Relaxed structures: LaRuGe3

One point defect at a time was put into LaRuGe3: Ge vacancy (5-fold site); Ge vacancy (6-fold site); La vacancy. The perfect cell has 25 atoms. Its lattice was held, and the atoms relaxed.

A neutral Ge vacancy (5-fold site) in LaRuGe3 (I4mm), 25-atom cell, relaxed in r2SCAN:
{"group": "I4", "cell": {"a": 9.916, "c": 10.143}, "sites": [["Ge", "4b", 0, 0.5, 0.3609], ["Ge", "8c", 0.0997, 0.7, 0.5266], ["Ge", "8c", 0.1018, 0.1989, 0.3579], ["Ge", "8c", 0.1037, 0.2063, 0.8615], ["La", "2a", 0, 0, 0.5992], ["La", "8c", 0.0995, 0.7001, 0.1018], ["Ru", "2a", 0, 0, 0.2619], ["Ru", "8c", 0.0982, 0.7031, 0.7612]]}

A neutral Ge vacancy (5-fold site) in LaRuGe3 (I4mm), 25-atom cell, relaxed in PBEsol:
{"group": "I4", "cell": {"a": 9.827, "c": 10.078}, "sites": [["Ge", "4b", 0, 0.5, 0.3612], ["Ge", "8c", 0.0997, 0.7003, 0.5253], ["Ge", "8c", 0.1011, 0.1984, 0.3572], ["Ge", "8c", 0.1016, 0.2021, 0.8647], ["La", "2a", 0, 0, 0.5981], ["La", "8c", 0.1001, 0.699, 0.1028], ["Ru", "2a", 0, 0, 0.2551], ["Ru", "8c", 0.0983, 0.7033, 0.7608]]}

A neutral Ge vacancy (6-fold site) in LaRuGe3 (I4mm), 25-atom cell, relaxed in r2SCAN:
24
Lattice="2.2173 -6.652 -5.0713 -2.2173 6.652 -5.0713 6.652 2.2173 -5.0713" pbc="T T T"
Ge 6.628 -0.005 -12.784
Ge 4.409 2.309 -12.802
La 4.411 4.41 -10.161
La 4.43 0.05 -10.124
Ge 6.71 -2.197 -9.366
Ge 2.19 2.201 -9.429
Ge 2.243 -0.091 -7.731
Ge 6.654 -0.078 -7.715
Ge 0.024 2.223 -7.712
Ge 4.437 2.221 -7.689
Ge 2.217 4.435 -7.727
Ru 4.426 -4.443 -6.724
Ru 0 0 -6.725
Ru 4.443 0.008 -6.724
Ru 0.012 4.44 -6.666
Ru 4.423 4.429 -6.666
La 2.241 -2.193 -5.09
La 2.222 2.168 -5.053
Ge 4.462 0.017 -4.357
Ge 0 0 -4.338
Ge -0.058 4.415 -4.295
Ge 2.215 -0.004 -2.617
Ge -0.002 2.295 -2.643
La 0 0 -0.017

A neutral Ge vacancy (6-fold site) in LaRuGe3 (I4mm), 25-atom cell, relaxed in PBEsol:
24
Lattice="2.1974 -6.5921 -5.0392 -2.1974 6.5921 -5.0392 6.5921 2.1974 -5.0392" pbc="T T T"
Ge 6.566 -0.012 -12.702
Ge 4.381 2.272 -12.733
La 4.389 0.055 -10.077
La 4.369 4.376 -10.104
Ge 2.17 2.177 -9.368
Ge 6.628 -2.178 -9.286
Ge 2.211 -0.074 -7.694
Ge 6.606 -0.058 -7.668
Ge 0.026 2.209 -7.662
Ge 2.197 4.395 -7.691
Ge 4.39 2.173 -7.638
Ru 4.388 -4.339 -6.693
Ru 4.401 -0.056 -6.693
Ru 0 0 -6.666
Ru 0.018 4.414 -6.613
Ru 4.376 4.375 -6.613
La 2.223 -2.179 -5.065
La 2.203 2.142 -5.038
Ge 0 0 -4.283
Ge 4.422 0.02 -4.329
Ge -0.036 4.375 -4.247
Ge 2.202 0.025 -2.598
Ge -0.014 2.255 -2.629
La 0 0 -0.019

A neutral La vacancy in LaRuGe3 (I4mm), 25-atom cell, relaxed in r2SCAN:
{"group": "I4", "cell": {"a": 9.916, "c": 10.143}, "sites": [["Ge", "2a", 0, 0, 0.0323], ["Ge", "4b", 0, 0.5, 0.3613], ["Ge", "8c", 0.0983, 0.7117, 0.526], ["Ge", "8c", 0.1009, 0.1997, 0.8582], ["Ge", "8c", 0.1009, 0.2016, 0.3627], ["La", "8c", 0.099, 0.6989, 0.1003], ["Ru", "2a", 0, 0, 0.2654], ["Ru", "8c", 0.0985, 0.6995, 0.7587]]}

A neutral La vacancy in LaRuGe3 (I4mm), 25-atom cell, relaxed in PBEsol:
{"group": "I4", "cell": {"a": 9.827, "c": 10.078}, "sites": [["Ge", "2a", 0, 0, 0.0295], ["Ge", "4b", 0, 0.5, 0.3625], ["Ge", "8c", 0.099, 0.7102, 0.5248], ["Ge", "8c", 0.1003, 0.2015, 0.3625], ["Ge", "8c", 0.1011, 0.2002, 0.8595], ["La", "8c", 0.0991, 0.6991, 0.1013], ["Ru", "2a", 0, 0, 0.2635], ["Ru", "8c", 0.0986, 0.6993, 0.7583]]}
